Tetragonal CrMnRh4Al2 from first principles

The starting structure is a calculated one from the Open Quantum Materials Database.

Method
We optimised the atoms and lattice with plane-wave PBEsol in VASP, keeping the symmetry. For comparison we relaxed it with the hybrid HSE06 (our DFT code).

Computing times, on virtual CPUs of a shared AMD EPYC server
Method | k-points | One run
PBEsol (VASP) | 9×9×7 | not given
OFR2 (VASP) | 9×9×7 | not given
r2SCAN (our DFT code) | 9×9×7 | 53 s on 1 CPU
HSE06 (our DFT code) | 7×7×6 | 52 s on 8 CPUs
PBEsol+DMFT (w2dynamics) | 10×10×8 | not given
One run is the wall time to compute the 8-atom cell from scratch, at fixed geometry with those k-points, plus any analysis of its bands, orbitals and charges, which differs between methods. DMFT's k-points and times are for primitive cells, which can have fewer atoms, and one run covers its bands and all the iterations of its loop.

The formation energy's elemental references include antiferromagnetic fcc Mn. The anisotropy is the energy with the spins across an axis, as a mean over such directions, less that with them along it. Here that axis is the crystal's main axis of symmetry. It is the spin-orbit part alone, with no dipolar or shape energy, for a perfectly ordered crystal at 0 K, from the magnetic force theorem on a finer k-mesh than the one listed (in the first method, 15×15×11). In tests on 17 metals, PBEsol gave the measured sign for 16, but came within a factor of two for only 10. HSE06 tends to make a metal's bands too wide and its moments too large, so a GGA is often nearer to measurement. Bulk CrMnRh4Al2 was computed with parallel spins. At its relaxed geometry under PBEsol, the lower of two antiparallel starts ends within 15 meV per magnetic atom, so the true order is left open.

Structure
The crystal is tetragonal (P4/mmm). Its primitive cell in JSON:
{"lattice_angstrom": [[4.2049, 0.0, 0.0], [0.0, 4.2049, 0.0], [0.0, 0.0, 5.9987]], "species": ["Al", "Al", "Cr", "Mn", "Rh", "Rh", "Rh", "Rh"], "fractional": [[0.0, 0.0, 0.5], [0.5, 0.5, 0.0], [0.0, 0.0, 0.0], [0.5, 0.5, 0.5], [0.0, 0.5, 0.2475], [0.0, 0.5, 0.7525], [0.5, 0.0, 0.2475], [0.5, 0.0, 0.7525]]}

Properties
Method | Formation energy (eV/atom) | Spin moment per atom (μB) | Volume per atom (Å³) | Magnetocrystalline anisotropy (positive for an easy axis), in meV/atom
PBEsol | −0.573 | 0.88 | 13.26 | −0.016
HSE06 | −0.895 | 0.94 | 13.56 | n/a

It has no band gap in PBEsol, and the states at the Fermi level are mainly Rh d and Cr d. It has none in HSE06 either. Dynamical mean-field theory (PBEsol+DMFT in w2dynamics; U = 4.5 eV and J = 0.7 eV on Cr d; U = 6 eV and J = 0.76 eV on Mn d; U = 4.5 eV and J = 0.67 eV on Rh d) describes the paramagnet at 600 K. Such results depend on U and J. The paramagnet is a metal whose carriers scatter off the localised d electrons of Mn, so no mass enhancement is given. It has unscreened d moments of up to 3.9 μB.

Stability
At 0 K, PBEsol in our DFT code finds no imaginary vibration at the zone centre.